Relaxed structures: Au6Sn5

In Au6Sn5, every Sn atom was replaced by Ge or In. Each began in the structure of Au6Sn5, and the atoms and the lattice relaxed within its symmetry.

Au6Ge5 (C2/m), held on the lattice of Au6Sn5, relaxed in PBEsol:
{"group": "C2/m", "cell": {"a": 29.887, "b": 4.172, "c": 3.787, "beta": 90.07}, "sites": [["Au", "4i", 0.0421, 0.5, 0.7179], ["Au", "4i", 0.11, 0, 0.6424], ["Au", "4i", 0.2141, 0.5, 0.1259], ["Ge", "2a", 0, 0, 0], ["Ge", "4i", 0.1211, 0.5, 0.1442], ["Ge", "4i", 0.1982, 0, 0.5879]]}
